Relaxed structures: SmSbTe

Biaxial strain was applied to SmSbTe in the (110) plane. Positive strain is tensile. Indices refer to the conventional cell of the ordered crystal (P4/nmm). The atoms and the rest of the lattice relaxed, so that the only stress is the imposed one.

SmSbTe (P4/nmm), spin-polarized, relaxed in PBE (VASP):
{"group": "P4/nmm", "origin": 2, "cell": {"a": 4.389, "c": 9.436}, "sites": [["Sb", "2a", 0.25, 0.75, 0], ["Sm", "2c", 0.25, 0.25, 0.7151], ["Te", "2c", 0.25, 0.25, 0.3628]]}

SmSbTe (P4/nmm), +1% biaxial strain in the (110) plane, spin-polarized, relaxed in PBE (VASP):
{"group": "Cmme", "cell": {"a": 6.188, "b": 6.269, "c": 9.531}, "sites": [["Sb", "4a", 0.25, 0, 0], ["Sm", "4g", 0, 0.25, 0.7146], ["Te", "4g", 0, 0.25, 0.3632]]}

SmSbTe (P4/nmm), +2% biaxial strain in the (110) plane, spin-polarized, relaxed in PBE (VASP):
{"group": "Cmme", "cell": {"a": 6.17, "b": 6.331, "c": 9.626}, "sites": [["Sb", "4a", 0.25, 0, 0], ["Sm", "4g", 0, 0.25, 0.7139], ["Te", "4g", 0, 0.25, 0.3637]]}

SmSbTe (P4/nmm), +3% biaxial strain in the (110) plane, spin-polarized, relaxed in PBE (VASP):
{"group": "Cmme", "cell": {"a": 6.152, "b": 6.393, "c": 9.72}, "sites": [["Sb", "4a", 0.25, 0, 0], ["Sm", "4g", 0, 0.25, 0.7133], ["Te", "4g", 0, 0.25, 0.3641]]}

SmSbTe (P4/nmm), +3% biaxial strain in the (110) plane, other dimensions held, spin-polarized, relaxed in PBE (VASP):
{"group": "Cmme", "cell": {"a": 6.207, "b": 6.393, "c": 9.72}, "sites": [["Sb", "4a", 0.25, 0, 0], ["Sm", "4g", 0, 0.25, 0.7123], ["Te", "4g", 0, 0.25, 0.3634]]}
